Relaxed structures: Cd4HgSe5

Films of Cd4HgSe5 with (11-20) faces were cut to different thicknesses. Each has the bulk's composition, and bare surfaces. Indices refer to the conventional cell of the ordered crystal (R3m). On the cubic axes of the simpler crystal in which Cd and Hg aren't told apart, (11-20) is of the type {110}. The in-plane lattice was held at the bulk's, and all atoms relaxed.

The (11-20) surface of Cd4HgSe5 (R3m), 4.3 Å film, relaxed in r2SCAN (VASP):
20
Lattice="17.9119 0.0007 0 -1.0568 7.4602 0 0 0 15.1587" pbc="T T F"
Se 0.181 6.124 6.239
Se 11.761 0.221 6.287
Se 4.373 1.7 6.287
Se 14.908 3.233 6.275
Se 7.54 4.69 6.29
Cd 14.08 0.958 7.236
Cd 6.691 2.416 7.244
Cd 9.857 5.41 7.247
Cd 2.479 6.877 7.227
Hg 17.263 3.828 7.259
Hg 17.792 0.098 7.9
Cd 10.385 1.679 7.911
Cd 3.007 3.147 7.931
Cd 13.552 4.688 7.923
Cd 6.163 6.146 7.915
Se 8.068 0.96 8.869
Se 0.709 2.394 8.92
Se 11.233 3.951 8.871
Se 3.844 5.43 8.872
Se 14.38 6.963 8.884

The (11-20) surface of Cd4HgSe5 (R3m), 4.3 Å film, relaxed in PBEsol (VASP):
20
Lattice="17.7696 0 0 -1.0487 7.403 0 0 0 15.1587" pbc="T T F"
Se 0.179 6.089 6.243
Se 11.66 0.221 6.283
Se 4.34 1.686 6.28
Se 14.787 3.203 6.275
Se 7.476 4.654 6.283
Cd 13.965 0.942 7.239
Cd 6.643 2.392 7.244
Cd 9.777 5.364 7.247
Cd 2.469 6.819 7.229
Hg 17.128 3.809 7.251
Hg 17.652 0.108 7.908
Cd 10.302 1.663 7.912
Cd 2.993 3.118 7.929
Cd 13.441 4.644 7.92
Cd 6.119 6.094 7.915
Se 8 0.952 8.876
Se 0.703 2.388 8.915
Se 11.136 3.922 8.876
Se 3.816 5.387 8.878
Se 14.263 6.905 8.883

The (11-20) surface of Cd4HgSe5 (R3m), 6.5 Å film, relaxed in r2SCAN (VASP):
30
Lattice="17.9119 0.0007 0 -1.0568 7.4602 0 0 0 17.3173" pbc="T T F"
Se 11.621 0.364 6.335
Se 4.234 1.865 6.331
Se 14.725 3.333 6.329
Se 7.383 4.848 6.33
Se 0.041 6.332 6.272
Cd 14.088 0.89 6.94
Cd 6.694 2.422 6.919
Hg 17.179 3.92 6.92
Cd 9.842 5.407 6.915
Cd 2.503 6.895 6.902
Se 8.044 0.987 8.659
Cd 10.722 1.312 8.659
Se 0.663 2.477 8.659
Cd 3.323 2.808 8.659
Se 11.184 3.969 8.659
Cd 13.855 4.315 8.659
Se 3.821 5.46 8.659
Cd 6.496 5.796 8.659
Se 14.416 6.943 8.659
Hg -0.715 7.209 8.659
Cd 14.088 0.89 10.378
Cd 6.694 2.422 10.398
Hg 17.179 3.92 10.397
Cd 9.842 5.407 10.402
Cd 2.503 6.895 10.415
Se 11.621 0.364 10.982
Se 4.234 1.865 10.986
Se 14.725 3.333 10.988
Se 7.383 4.848 10.987
Se 0.041 6.332 11.045

The (11-20) surface of Cd4HgSe5 (R3m), 6.5 Å film, relaxed in PBEsol (VASP):
30
Lattice="17.7696 0 0 -1.0487 7.403 0 0 0 17.3173" pbc="T T F"
Se 11.522 0.364 6.34
Se 4.197 1.857 6.335
Se 14.609 3.308 6.337
Se 7.319 4.815 6.336
Se 0.037 6.289 6.288
Cd 6.638 2.407 6.949
Hg 17.049 3.892 6.943
Cd 9.76 5.367 6.946
Cd 2.478 6.848 6.935
Cd 13.969 0.886 6.968
Se 7.988 0.971 8.659
Cd 10.646 1.291 8.659
Se 0.668 2.454 8.659
Cd 3.313 2.776 8.659
Se 11.104 3.928 8.659
Cd 13.755 4.264 8.659
Se 3.799 5.41 8.659
Cd 6.454 5.743 8.659
Se 14.304 6.877 8.659
Hg -0.73 7.167 8.659
Cd 13.969 0.886 10.349
Cd 6.638 2.407 10.368
Hg 17.049 3.892 10.375
Cd 9.76 5.367 10.371
Cd 2.478 6.848 10.382
Se 11.522 0.364 10.977
Se 4.197 1.857 10.982
Se 14.609 3.308 10.98
Se 7.319 4.815 10.981
Se 0.037 6.289 11.03

The (11-20) surface of Cd4HgSe5 (R3m), 8.6 Å film, relaxed in r2SCAN (VASP):
40
Lattice="17.9119 0.0007 0 -1.0568 7.4602 0 0 0 19.476" pbc="T T F"
Se 0.103 6.196 6.171
Se 11.6 0.356 6.275
Se 4.252 1.808 6.268
Se 14.789 3.349 6.295
Se 7.414 4.81 6.283
Cd 13.991 0.989 7.055
Cd 6.645 2.452 7.055
Hg 17.198 3.883 7.149
Cd 9.809 5.451 7.064
Cd 2.46 6.906 7.056
Hg 0.081 0.053 8.116
Cd 3.233 2.872 8.436
Cd 10.624 1.422 8.467
Cd 13.818 4.43 8.481
Cd 6.408 5.871 8.461
Se 14.338 7.037 8.736
Se 7.997 1.019 8.764
Se 11.177 4.026 8.769
Se 3.783 5.473 8.778
Se 0.633 2.508 8.892
Se 0.105 6.238 10.584
Se 11.705 0.296 10.707
Se 4.312 1.743 10.698
Se 14.866 3.307 10.74
Se 7.469 4.749 10.712
Cd 14.346 0.7 10.995
Cd 6.936 2.141 11.015
Cd 10.096 5.152 11.009
Cd 2.704 6.602 11.04
Hg -0.447 3.783 11.36
Hg 17.727 0.153 12.327
Cd 10.338 1.721 12.412
Cd 2.988 3.176 12.42
Cd 13.463 4.719 12.421
Cd 6.116 6.182 12.421
Se 7.943 1.08 13.193
Se 11.072 4.086 13.201
Se 3.723 5.538 13.208
Se 14.261 7.079 13.181
Se 0.632 2.466 13.305

The (11-20) surface of Cd4HgSe5 (R3m), 8.6 Å film, relaxed in PBEsol (VASP):
40
Lattice="17.7696 0 0 -1.0487 7.403 0 0 0 19.476" pbc="T T F"
Se 0.087 6.193 6.212
Se 11.514 0.349 6.29
Se 4.218 1.809 6.282
Se 14.661 3.313 6.301
Se 7.352 4.779 6.295
Cd 13.887 0.973 7.093
Cd 6.592 2.44 7.089
Hg 17.054 3.879 7.129
Cd 9.727 5.409 7.096
Cd 2.435 6.871 7.089
Hg -0.952 7.397 8.257
Cd 3.221 2.859 8.447
Cd 10.545 1.398 8.473
Cd 13.699 4.375 8.481
Cd 6.363 5.824 8.47
Se 7.937 1.008 8.775
Se 11.083 3.982 8.78
Se 3.757 5.441 8.79
Se 14.218 6.96 8.762
Se 0.63 2.506 8.864
Se 0.106 6.208 10.612
Se 11.608 0.281 10.696
Se 4.281 1.739 10.686
Se 14.743 3.259 10.714
Se 7.413 4.71 10.7
Cd 14.223 0.674 10.995
Cd 6.887 2.122 11.006
Cd 10.021 5.099 11.003
Cd 2.697 6.56 11.029
Hg -0.428 3.695 11.219
Hg 17.579 0.178 12.347
Cd 10.252 1.707 12.38
Cd 2.96 3.169 12.387
Cd 13.363 4.675 12.383
Cd 6.068 6.142 12.387
Se 7.876 1.078 13.181
Se 10.989 4.05 13.186
Se 3.694 5.51 13.194
Se 14.137 7.015 13.175
Se 0.612 2.492 13.264
